Relaxed structures: Sr2HfTiO6

Biaxial strain was applied to Sr2HfTiO6 in the (110) plane. Positive strain is tensile. Indices refer to the conventional cell of the ordered crystal (P4/mmm). On the cubic axes of the simpler crystal in which Ti and Hf aren't told apart, (110) is of the type {100}. The atoms and the rest of the lattice relaxed, so that the only stress is the imposed one.

Sr2HfTiO6 (P4/mmm), +1.5% biaxial strain in the (110) plane, relaxed in PBEsol (VASP):
{"group": "Cmmm", "cell": {"a": 7.919, "b": 8.096, "c": 4.079}, "sites": [["Hf", "2c", 0, 0.5, 0.5], ["O", "2a", 0, 0, 0], ["O", "2b", 0, 0.5, 0], ["O", "4h", 0.2428, 0, 0.5], ["O", "4j", 0, 0.244, 0.5], ["Sr", "4e", 0.25, 0.25, 0], ["Ti", "2d", 0, 0, 0.5]]}

Sr2HfTiO6 (P4/mmm), +3% biaxial strain in the (110) plane, relaxed in PBEsol (VASP):
{"group": "Cmmm", "cell": {"a": 7.867, "b": 8.216, "c": 4.139}, "sites": [["Hf", "2c", 0, 0.5, 0.5], ["O", "2a", 0, 0, 0], ["O", "2b", 0, 0.5, 0], ["O", "4h", 0.2422, 0, 0.5], ["O", "4j", 0, 0.2449, 0.5], ["Sr", "4e", 0.25, 0.25, 0], ["Ti", "2d", 0, 0, 0.5]]}

Sr2HfTiO6 (P4/mmm), +4.5% biaxial strain in the (110) plane, relaxed in PBEsol (VASP):
{"group": "Cmmm", "cell": {"a": 7.821, "b": 8.335, "c": 4.2}, "sites": [["Hf", "2c", 0, 0.5, 0.5], ["O", "2a", 0, 0, 0], ["O", "2b", 0, 0.5, 0], ["O", "4h", 0.2416, 0, 0.5], ["O", "4j", 0, 0.2459, 0.5], ["Sr", "4e", 0.25, 0.25, 0], ["Ti", "2d", 0, 0, 0.5]]}

Sr2HfTiO6 (P4/mmm), +4.5% biaxial strain in the (110) plane, other dimensions held, relaxed in PBEsol (VASP):
{"group": "Cmmm", "cell": {"a": 7.976, "b": 8.335, "c": 4.2}, "sites": [["Hf", "2c", 0, 0.5, 0.5], ["O", "2a", 0, 0, 0], ["O", "2b", 0, 0.5, 0], ["O", "4h", 0.2421, 0, 0.5], ["O", "4j", 0, 0.2455, 0.5], ["Sr", "4e", 0.25, 0.25, 0], ["Ti", "2d", 0, 0, 0.5]]}
